InVSi2O6 (C2/c)

The starting structure is that of NaCrSi2O6 (C2/c), with Cr replaced by V, and Na replaced by In.

VASP relaxed the atoms and the lattice in PBE+U, with PBE PAW potentials (O, Si, V_pv, In_d), a 520 eV cutoff, Gaussian smearing of 0.05 eV, U = 3.25 eV on V d and 4×4×4 k-points along the computed cell's own vectors. r2SCAN was run once at that geometry, with no U, from the same starting spins. The spins are collinear and spin–orbit coupling is left out, so no moment has an orbital part. An atom's moment is the part within a sphere round it, so the atoms' moments needn't add up to the cell's. In a test, such moments on V to Ni lay typically 0.2 to 0.4 μB from measured ordered moments. In a test, a search of spin orders like the one below ended with antiparallel spins for three in four known antiferromagnets, and with parallel ones for seven in eight ferromagnets.

Computing times, on virtual CPUs of a shared server
Method | k-points | Work | Runs | Total CPU time
PBE+U (VASP) | 4×4×4 | 1 cell of 20 atoms, relaxed | 4 | 1.7 h
r2SCAN (VASP) | 4×4×4 | 1 cell of 20 atoms, fixed geometry | 1 | 55 min
A total includes any relaxation, mostly from another method's geometry, and further runs for band edges, spin states, other properties or references, whose cells and meshes can differ.

The PBE+U formation energy is against the pure elements, each relaxed by the same method but with no U on V. It includes the fitted corrections of Wang et al. (2021) that the Materials Project uses: −0.687 eV for each O and −1.700 eV for each V. In a test on known compounds, such values lay typically 0.05 eV per atom from measured enthalpies, and over 0.18 in one case of ten. It doesn't show whether the crystal is stable against other compounds.

The crystal is monoclinic, C2/c (No. 15), with a = 9.971 Å, b = 9.326 Å, c = 5.457 Å, β = 103.7°. These and the sites are of the conventional cell, and the computed one has 20 atoms.

Element | Site | Position | Spin moment in PBE+U (μB) | Spin moment in r2SCAN (μB)
O | 8f | 0.1602, 0.5070, 0.0318 | 0.00 | 0.00
O | 8f | 0.1472, 0.2558, 0.2470 | 0.00 | 0.00
O | 8f | 0.1150, 0.0599, 0.6266 | −0.02 | −0.03
Si | 8f | 0.2149, 0.4136, 0.2997 | 0.00 | 0.00
V | 4e | 0, 0.0987, 1/4 | 1.93 | 1.94
In | 4e | 0, 0.7001, 1/4 | −0.02 | −0.04

Net spin moment of the 20-atom cell: PBE+U gives 4.00 μB, r2SCAN gives 4.00 μB
Formation energy: PBE+U gives −2.628 eV/atom
Volume: PBE+U gives 12.32 Å³ per atom

In PBE+U the state given has parallel spins, and a gap at the computed k-points. Its spins started with sizes of 3 μB on V. The crystal was first relaxed from a start with parallel spins, and one other pattern of signs was then tried at that geometry. The first state is the one given. The other had antiparallel spins that cancel, and lay 2 meV per atom of V above it. So small a difference leaves the true order open. The relaxation kept the symmetry of the atoms and their starting spins. Any distortions of under 0.02 Å were then averaged out.